Relaxed structures: Ti2N

Films of Ti2N with (001) faces were cut to different thicknesses. Each has the bulk's composition, and bare surfaces. The in-plane lattice was held at the bulk's, and all atoms relaxed.

The (001) surface of Ti2N (I41/amd), 6.7 Å film, relaxed in LDA (CP2K):
9
Lattice="4.0753 0 0 0 4.0753 0 0 0 17.7699" pbc="T T F"
N 0 2.038 6.597
Ti 0 0 6.806
Ti 2.038 2.038 6.918
Ti 0 2.038 8.816
N 2.038 2.038 8.885
Ti 2.038 0 8.954
Ti 2.038 2.038 10.852
Ti 0 0 10.964
N 2.038 0 11.173

The (001) surface of Ti2N (I41/amd), 8.9 Å film, relaxed in LDA (CP2K):
12
Lattice="4.0753 0 0 0 4.0753 0 0 0 19.988" pbc="T T F"
N 0 2.038 6.619
Ti 0 0 6.812
Ti 2.038 2.038 6.943
Ti 0 2.038 8.784
N 2.038 2.038 8.94
Ti 2.038 0 9.026
N 2.038 0 11.048
Ti 2.038 2.038 10.962
Ti 0 0 11.204
Ti 2.038 0 13.045
Ti 0 2.038 13.176
N 0 0 13.369

The (001) surface of Ti2N (I41/amd), 11.1 Å film, relaxed in LDA (CP2K):
15
Lattice="4.0753 0 0 0 4.0753 0 0 0 22.206" pbc="T T F"
N 0 2.038 6.645
Ti 0 0 6.844
Ti 2.038 2.038 6.975
Ti 0 2.038 8.82
Ti 2.038 0 9.046
N 2.038 2.038 8.964
Ti 2.038 2.038 10.951
N 2.038 0 11.103
Ti 0 0 11.255
N 0 0 13.242
Ti 2.038 0 13.16
Ti 0 2.038 13.386
Ti 0 0 15.231
Ti 2.038 2.038 15.362
N 0 2.038 15.561
